Relaxed structures: Lu2O3

Biaxial strain was applied to Lu2O3 in the (0001) plane. Positive strain is tensile. The atoms and the rest of the lattice relaxed, so that the only stress is the imposed one.

Lu2O3 (P-3m1), relaxed in LAK (VASP):
{"group": "P-3m1", "cell": {"a": 3.6, "c": 5.839}, "sites": [["Lu", "2d", "1/3", "2/3", 0.2491], ["O", "1a", 0, 0, 0], ["O", "2d", "1/3", "2/3", 0.646]]}

Lu2O3 (P-3m1), relaxed in PBE+D3 (SIESTA):
{"group": "P-3m1", "cell": {"a": 3.589, "c": 5.765}, "sites": [["Lu", "2d", "1/3", "2/3", 0.2483], ["O", "1a", 0, 0, 0], ["O", "2d", "1/3", "2/3", 0.6465]]}

Lu2O3 (P-3m1), -1.5% biaxial strain in the (0001) plane, relaxed in PBEsol (VASP):
{"group": "P-3m1", "cell": {"a": 3.51, "c": 5.815}, "sites": [["Lu", "2d", "1/3", "2/3", 0.248], ["O", "1a", 0, 0, 0], ["O", "2d", "1/3", "2/3", 0.6436]]}

Lu2O3 (P-3m1), -1.5% biaxial strain in the (0001) plane, relaxed in LAK (VASP):
{"group": "P-3m1", "cell": {"a": 3.546, "c": 5.937}, "sites": [["Lu", "2d", "1/3", "2/3", 0.2473], ["O", "1a", 0, 0, 0], ["O", "2d", "1/3", "2/3", 0.6444]]}

Lu2O3 (P-3m1), -1.5% biaxial strain in the (0001) plane, relaxed in PBE+D3 (SIESTA):
{"group": "P-3m1", "cell": {"a": 3.535, "c": 5.864}, "sites": [["Lu", "2d", "1/3", "2/3", 0.2474], ["O", "1a", 0, 0, 0], ["O", "2d", "1/3", "2/3", 0.6443]]}

Lu2O3 (P-3m1), -0.75% biaxial strain in the (0001) plane, relaxed in PBEsol (VASP):
{"group": "P-3m1", "cell": {"a": 3.537, "c": 5.766}, "sites": [["Lu", "2d", "1/3", "2/3", 0.2485], ["O", "1a", 0, 0, 0], ["O", "2d", "1/3", "2/3", 0.6447]]}

Lu2O3 (P-3m1), -0.75% biaxial strain in the (0001) plane, relaxed in LAK (VASP):
{"group": "P-3m1", "cell": {"a": 3.573, "c": 5.891}, "sites": [["Lu", "2d", "1/3", "2/3", 0.2485], ["O", "1a", 0, 0, 0], ["O", "2d", "1/3", "2/3", 0.6449]]}

Lu2O3 (P-3m1), -0.75% biaxial strain in the (0001) plane, relaxed in PBE+D3 (SIESTA):
{"group": "P-3m1", "cell": {"a": 3.562, "c": 5.814}, "sites": [["Lu", "2d", "1/3", "2/3", 0.2479], ["O", "1a", 0, 0, 0], ["O", "2d", "1/3", "2/3", 0.6453]]}

Lu2O3 (P-3m1), +0.75% biaxial strain in the (0001) plane, relaxed in PBEsol (VASP):
{"group": "P-3m1", "cell": {"a": 3.59, "c": 5.67}, "sites": [["Lu", "2d", "1/3", "2/3", 0.2491], ["O", "1a", 0, 0, 0], ["O", "2d", "1/3", "2/3", 0.6471]]}

Lu2O3 (P-3m1), +0.75% biaxial strain in the (0001) plane, relaxed in LAK (VASP):
{"group": "P-3m1", "cell": {"a": 3.627, "c": 5.794}, "sites": [["Lu", "2d", "1/3", "2/3", 0.2487], ["O", "1a", 0, 0, 0], ["O", "2d", "1/3", "2/3", 0.6474]]}

Lu2O3 (P-3m1), +0.75% biaxial strain in the (0001) plane, relaxed in PBE+D3 (SIESTA):
{"group": "P-3m1", "cell": {"a": 3.616, "c": 5.716}, "sites": [["Lu", "2d", "1/3", "2/3", 0.2486], ["O", "1a", 0, 0, 0], ["O", "2d", "1/3", "2/3", 0.6478]]}

Lu2O3 (P-3m1), +1.5% biaxial strain in the (0001) plane, relaxed in PBEsol (VASP):
{"group": "P-3m1", "cell": {"a": 3.617, "c": 5.622}, "sites": [["Lu", "2d", "1/3", "2/3", 0.2492], ["O", "1a", 0, 0, 0], ["O", "2d", "1/3", "2/3", 0.6484]]}

Lu2O3 (P-3m1), +1.5% biaxial strain in the (0001) plane, relaxed in LAK (VASP):
{"group": "P-3m1", "cell": {"a": 3.654, "c": 5.744}, "sites": [["Lu", "2d", "1/3", "2/3", 0.2494], ["O", "1a", 0, 0, 0], ["O", "2d", "1/3", "2/3", 0.6484]]}

Lu2O3 (P-3m1), +1.5% biaxial strain in the (0001) plane, relaxed in PBE+D3 (SIESTA):
{"group": "P-3m1", "cell": {"a": 3.643, "c": 5.669}, "sites": [["Lu", "2d", "1/3", "2/3", 0.2487], ["O", "1a", 0, 0, 0], ["O", "2d", "1/3", "2/3", 0.649]]}

Lu2O3 (P-3m1), +1.5% biaxial strain in the (0001) plane, other dimensions held, relaxed in PBEsol (VASP):
{"group": "P-3m1", "cell": {"a": 3.617, "c": 5.718}, "sites": [["Lu", "2d", "1/3", "2/3", 0.2505], ["O", "1a", 0, 0, 0], ["O", "2d", "1/3", "2/3", 0.6469]]}

Lu2O3 (P-3m1), +1.5% biaxial strain in the (0001) plane, other dimensions held, relaxed in LAK (VASP):
{"group": "P-3m1", "cell": {"a": 3.654, "c": 5.84}, "sites": [["Lu", "2d", "1/3", "2/3", 0.2497], ["O", "1a", 0, 0, 0], ["O", "2d", "1/3", "2/3", 0.6475]]}

Lu2O3 (P-3m1), +1.5% biaxial strain in the (0001) plane, other dimensions held, relaxed in PBE+D3 (SIESTA):
{"group": "P-3m1", "cell": {"a": 3.643, "c": 5.766}, "sites": [["Lu", "2d", "1/3", "2/3", 0.2498], ["O", "1a", 0, 0, 0], ["O", "2d", "1/3", "2/3", 0.6476]]}
